MoPtAu (Cmmm)

MoPtAu was derived from MoPd2 (I4/mmm) by making a 1 + 1 superlattice of Pd and Pt (110) planes ({100} on the underlying cubic axes), then replacing Pd by Au.

We optimised the atoms and lattice with plane-wave r2SCAN in our DFT code, keeping the symmetry. For comparison we relaxed it with the hybrid HSE06 (our DFT code) and PBEsol (our DFT code).

Computing times, on virtual CPUs of a shared AMD EPYC server
Method | k-points | One run
r2SCAN (our DFT code) | 10×10×10 | 84 s on 1 CPU
r2SCAN (VASP) | 10×10×10 | not given
PBEsol (our DFT code) | 10×10×10 | 70 s on 1 CPU
r2SCAN+SOC (our DFT code) | 10×10×10 | 91 s on 2 CPUs
HISS (our DFT code) | 8×8×8 | 46 s on 8 CPUs
HSE06 (our DFT code) | 8×8×8 | 35 s on 8 CPUs
PBEsol+DMFT (w2dynamics) | 8×10×10 | not given
One run is the wall time to compute the 6-atom cell from scratch, at fixed geometry with those k-points, plus any analysis of its bands, orbitals and charges, which differs between methods. DMFT's k-points and times are for primitive cells, which can have fewer atoms, and one run covers its bands and all the iterations of its loop.

A machine-learned potential finds that this structure, once disturbed, distorts and gains at least 9 meV per atom. HSE06 tends to make a metal's bands too wide and its moments too large, so a GGA is often nearer to measurement. The density of states is a broadened average over interpolated bands, and can be 20% or more from the value at the Fermi level itself.

data_MoPtAu
_symmetry_space_group_name_H-M 'Cmmm'
_symmetry_Int_Tables_number 65
_cell_length_a 3.962
_cell_length_b 12.216
_cell_length_c 3.949
_cell_angle_alpha 90
_cell_angle_beta 90
_cell_angle_gamma 90
loop_
_atom_site_label
_atom_site_fract_x
_atom_site_fract_y
_atom_site_fract_z
Mo1 0 0 0
Mo2 0 0.5 0.5
Pt1 0 0.3442 0
Au1 0 0.1629 0.5

At 0 K, the hybrid HISS in our DFT code finds it unstable, with imaginary vibration at the zone centre (down to 118i cm⁻¹).

Property | r2SCAN | HSE06 | PBEsol
Formation energy (eV/atom) | −0.037 | −0.004 | −0.067
Volume per atom (Å³) | 15.93 | 15.76 | 15.60
Bulk modulus (GPa) | 224 | 230 | 241
Density of states at E_F (states/eV per atom) | 0.67 | 0.54 | 0.71
Shear modulus (GPa) | 77 | 85 | 88
Debye temperature from elasticity (K) | 283 | 297 | 301

It has no band gap in r2SCAN, and the states at the Fermi level are mainly Mo d and Pt d. It has none in HISS or HSE06 either. The force field EAM disagrees on the shear modulus, giving 28 GPa. The machine-learned potential PET-OMat-S disagrees on the shear modulus, giving 53 GPa. Dynamical mean-field theory (PBEsol+DMFT in w2dynamics; U = 3.2 eV and J = 0.53 eV on Mo d) describes the paramagnet at 600 K. Such results depend on U and J. The paramagnet is a Fermi liquid. It has a mass enhancement of 1.1 and no large unscreened d moment.